Relaxed structures: AlTaN2O

In AlTaN2O, every Al atom was replaced by Ga, In or La. Each began in the structure of AlTaN2O, and the atoms and the lattice relaxed within its symmetry.

GaTaN2O (C2/m), held on the lattice of AlTaN2O, relaxed in PBEsol (VASP):
{"group": "C2/m", "cell": {"a": 7.599, "b": 7.892, "c": 5.05, "beta": 129.0}, "sites": [["Ga", "4i", 0.1093, 0.5, 0.3577], ["N", "4h", 0, 0.327, 0.5], ["N", "4i", 0.2312, 0.5, 0.1328], ["O", "4g", 0, 0.1854, 0], ["Ta", "4e", 0.25, 0.25, 0]]}
